Relaxed structures: HfZrN

Films of HfZrN with (100) faces were cut to different thicknesses. Each has the bulk's composition, and bare surfaces. Indices refer to the conventional cell of the ordered crystal (Pmn21). On the tetragonal axes of the simpler crystal in which Zr and Hf aren't told apart, (100) is of the type {001}. The in-plane lattice was held at the bulk's, and all atoms relaxed.

The (100) surface of HfZrN (Pmn21), 4.9 Å film, relaxed in PBEsol:
9
Lattice="5.3977 0 0 0 5.2721 0 0 0 16.2478" pbc="T T F"
Hf 2.474 1.334 6.644
Zr 0.224 3.945 6.618
N 4.01 5.255 6.567
Zr 5.077 1.203 8.124
N 1.372 2.649 8.124
Hf 3.045 4.076 8.124
Hf 2.474 1.334 9.604
Zr 0.224 3.945 9.629
N 4.01 5.255 9.681

The (100) surface of HfZrN (Pmn21), 6.5 Å film, relaxed in PBEsol:
12
Lattice="5.3977 0 0 0 5.2721 0 0 0 17.8717" pbc="T T F"
Hf 2.519 1.358 6.627
Zr 0.165 3.925 6.59
N 3.997 5.236 6.59
N 1.377 2.645 7.99
Zr 5.105 1.174 8.155
Hf 3 4.114 8.182
Hf 2.397 1.478 9.69
Zr 0.293 3.81 9.717
N 4.021 0.009 9.882
Hf 2.879 3.994 11.244
Zr 5.233 1.289 11.282
N 1.4 2.6 11.282

The (100) surface of HfZrN (Pmn21), 8.1 Å film, relaxed in PBEsol:
15
Lattice="5.3977 0 0 0 5.2721 0 0 0 19.4956" pbc="T T F"
Hf 2.479 1.346 6.64
Zr 0.212 3.929 6.589
N 3.997 5.233 6.593
N 1.378 2.648 8.018
Zr 5.071 1.197 8.124
Hf 3.042 4.09 8.166
N 4.032 0.004 9.748
Hf 2.381 1.468 9.748
Zr 0.33 3.821 9.748
Hf 3.042 4.09 11.33
Zr 5.071 1.197 11.372
N 1.378 2.648 11.478
Hf 2.479 1.346 12.855
Zr 0.212 3.929 12.906
N 3.997 5.233 12.902
